Relaxed structures: HfVGe

The outermost plane of Ge on both faces of a (001) film of HfVGe was replaced by Ga, As or Pb. The film has 6 atoms in its cell. They relaxed, at the in-plane lattice that an earlier step gave it.

A (001) film of HfVGe, about 7 Å thick (on the ordered crystal's own axes), relaxed in PBE (VASP):
6
Lattice="3.723 0 0 0 3.723 0 0 0 18.1043" pbc="T T F"
Hf 0 0 6.796
Ge 1.862 1.862 7.139
V 1.862 0 9.052
V 0 1.862 9.052
Ge 1.862 1.862 10.965
Hf 0 0 11.308

A (001) film of HfVGe, about 7 Å thick (on the ordered crystal's own axes), with Ga for the outermost Ge, relaxed in PBE (VASP):
6
Lattice="3.723 0 0 0 3.723 0 0 0 17.5086" pbc="T T F"
Hf 0 0 6.375
Ga 1.862 1.862 6.828
V 1.862 0 8.754
V 0 1.862 8.754
Ga 1.862 1.862 10.68
Hf 0 0 11.133

A (001) film of HfVGe, about 7 Å thick (on the ordered crystal's own axes), with As for the outermost Ge, relaxed in PBE (VASP):
6
Lattice="3.723 0 0 0 3.723 0 0 0 17.5086" pbc="T T F"
Hf 0 0 6.586
As 1.862 1.862 6.862
V 1.862 0 8.754
V 0 1.862 8.754
As 1.862 1.862 10.646
Hf 0 0 10.922

A (001) film of HfVGe, about 7 Å thick (on the ordered crystal's own axes), with Pb for the outermost Ge, relaxed in PBE (VASP):
6
Lattice="3.723 0 0 0 3.723 0 0 0 17.5086" pbc="T T F"
Pb 1.862 1.862 5.13
Hf 0 0 6.663
V 1.862 0 8.754
V 0 1.862 8.754
Hf 0 0 10.846
Pb 1.862 1.862 12.379
